HfMn2Cu (P4/mmm)

This crystal was modelled from HfZr2Cu (P4/mmm) by replacing Zr by Mn.

Method
VASP relaxed the cell in PBEsol, with PBE PAW potentials (Mn_pv, Cu, Hf_pv), a 500 eV cutoff, Gaussian smearing of 0.1 eV. That geometry also served for the hybrid HSE06 (VASP).

Computing times, on virtual CPUs of a shared Intel Xeon server
Method | k-points | One run
PBEsol (VASP) | 12×12×5 | 2.4 min on 1 CPU
HSE06 (VASP) | 12×12×6 | 88 min on 16 CPUs
RPA@PBEsol (VASP) | n/a | 91 min on 16 CPUs
One run is the wall time to compute the 4-atom cell from scratch, at fixed geometry with those k-points, plus any analysis of its bands, orbitals and charges, which differs between methods. HSE06 (VASP) takes its exact exchange from every second k-point along each axis. The RPA's time for a cell covers about twenty starts of its program, on the primitive cell and several k-meshes, which count as one run.

The cell's proportions changed by 36% as it relaxed. A machine-learned potential finds that this structure, once disturbed, distorts and gains at least 8 meV per atom. The formation energy's elemental references include antiferromagnetic fcc Mn. HSE06 tends to make a metal's bands too wide and its moments too large, so a GGA is often nearer to measurement. Bulk HfMn2Cu was computed with parallel spins. At its relaxed geometry under PBEsol, the lower of two antiparallel starts ends within 15 meV per magnetic atom, so the true order is left open.

Structure
The crystal is tetragonal (P4/mmm). Its primitive cell in JSON:
{"lattice_angstrom": [[3.1082, 0.0, 0.0], [0.0, 3.1082, 0.0], [0.0, 0.0, 5.738]], "species": ["Cu", "Mn", "Mn", "Hf"], "fractional": [[0.0, 0.0, 0.5], [0.5, 0.5, 0.2695], [0.5, 0.5, 0.7305], [0.0, 0.0, 0.0]]}

Properties
Property | Method and value
Formation energy (eV/atom) | PBEsol gives 0.143
Spin moment per atom (μB) | PBEsol gives 1.16, HSE06 gives 1.54
Volume per atom (Å³) | PBEsol gives 13.86

It has no band gap in PBEsol, and the states at the Fermi level are mainly Mn d. It has none in HSE06 either. All-electron PBEsol in the program Elk has no result, as it failed a test of convergence. MS-PBEl in the program VASP has no result, as its relaxation didn't settle in 14 steps.

Stability
At 0 K, PBEsol finds almost no stiffness against one strain. In PBEsol it is unstable against its elements. The RPA's numerical error is about 5 meV per atom in a crystal with a clear gap and 15 in one without (40 in a magnetic metal), or at times three times that, so it doesn't resolve smaller differences. Its formation energies count from magnetic elements whose own energies can be 0.1 to 0.2 eV per atom off. In RPA@PBEsol (VASP), at the PBEsol geometry and so with some strain energy, this crystal's formation energy from the elements is 0.104 eV/atom.